BaGa2In2O7 (R32)

BaGa2In2O7 was built from BaGa2B2O7 (R32) by replacing B by In.

VASP relaxed the cell in HSE06, with PBE PAW potentials (O, Ga_d, In_d, Ba_sv_GW), a 520 eV cutoff, Gaussian smearing of 0.02 eV, 25% exact exchange screened at 0.2 1/Å, and energies, forces and stresses corrected to twice the k-points along each axis by r2SCAN's change. That geometry also served for LAK (VASP). A copy was also relaxed with r2SCAN (VASP) and the machine-learned potential SevenNet-l3i5.

Computing times, on virtual CPUs of a shared Intel Xeon server
Method | k-points | One run
HSE06 (VASP) | 3×3×3 | 16 min on 16 CPUs
r2SCAN (VASP) | 6×6×6 | 4 min on 4 CPUs
LAK (VASP) | 6×6×6 | 13 min on 2 CPUs
DD-RSH-CAM (VASP) | 3×3×3 | 4.9 min on 16 CPUs
HSE06+BSE (VASP) | 5×5×5 | 48 min on 16 CPUs
SevenNet-l3i5 | n/a | 1 s on 1 CPU
One run is the wall time to compute the 12-atom cell from scratch, at fixed geometry with those k-points, plus any analysis of its bands, orbitals and charges, which differs between methods. One run of DD-RSH-CAM (VASP) leaves out the run for its permittivity. Semilocal runs correct the energies, forces and stresses of HSE06 (VASP) for a coarse k-mesh, and a single run's time leaves them out. The time of a method with +BSE in its name includes its semilocal bands and screening, but not the run whose gap it borrows.

A machine-learned potential finds that this structure, once disturbed, distorts and gains at least 122 meV per atom. The HSE06 k-mesh is coarse, which can put its gap about 0.05 eV off.

The crystal is trigonal, R32 (No. 155, hexagonal axes), with a = 5.798 Å, c = 24.869 Å. Its sites are In 6c (0, 0, 0.2572); O 3b (0, 0, 1/2), 18f (0.0279, 0.3827, 0.0662); Ga 6c (0, 0, 0.4287); Ba 3a (0, 0, 0). Ba has 6 O at 2.70 Å; In has 3 O at 1.98 Å; Ga has 4 O at 1.77 to 1.86 Å.

At 0 K, SevenNet-l3i5 finds it unstable, with imaginary vibration at the zone centre (down to 78i cm⁻¹).

Property | HSE06 | r2SCAN | SevenNet-l3i5 | LAK
Band gap (eV) | 3.20 | 2.03 | n/a | 2.01
Formation energy (eV/atom) | −1.765 | −1.866 | −1.676 | n/a
Volume per atom (Å³) | 20.11 | 20.08 | 20.83 | n/a
Harmonic-mean electron mass (m_e) | 0.463 | 0.458 | n/a | 0.444

In HSE06 the gap is nearly direct. The hybrid DD-RSH-CAM in the program VASP disagrees on the band gap, giving 5.01 eV. Excitons were added by the Bethe-Salpeter equation (HSE06+BSE, in VASP), on r2SCAN bands moved rigidly to the gap of HSE06. In tests, such excitons' binding energies lay 10 to 90% above those of published calculations. The ions are held still. In a polar crystal their screening weakens the real binding, at times severalfold if it is well under 1 eV. In HSE06+BSE, the lowest direct exciton's binding energy is 0.75 eV. The binding energy counts from the smallest direct gap, and that exciton is dark or weak.